Relaxed structures: BeSe

In BeSe, a fraction x of the Se atoms was replaced by S. Every composition used one cell of 8 atoms with 4 of these sites, and the atoms and the lattice relaxed.

Be4Se3S (P-43m), relaxed in PBEsol (VASP):
{"group": "P-43m", "cell": {"a": 5.061}, "sites": [["Be", "4e", 0.2429, 0.2429, 0.7571], ["S", "1a", 0, 0, 0], ["Se", "3c", 0, 0.5, 0.5]]}

Be2SeS (P-4m2), relaxed in r2SCAN+D3(BJ) (GPAW):
{"group": "P-4m2", "cell": {"a": 3.534, "c": 4.993}, "sites": [["Be", "2g", 0, 0.5, 0.2635], ["S", "1c", 0.5, 0.5, 0.5], ["Se", "1a", 0, 0, 0]]}

Be4SeS3 (P-43m), relaxed in PBEsol (VASP):
{"group": "P-43m", "cell": {"a": 4.914}, "sites": [["Be", "4e", 0.2569, 0.2569, 0.7431], ["S", "3c", 0, 0.5, 0.5], ["Se", "1a", 0, 0, 0]]}
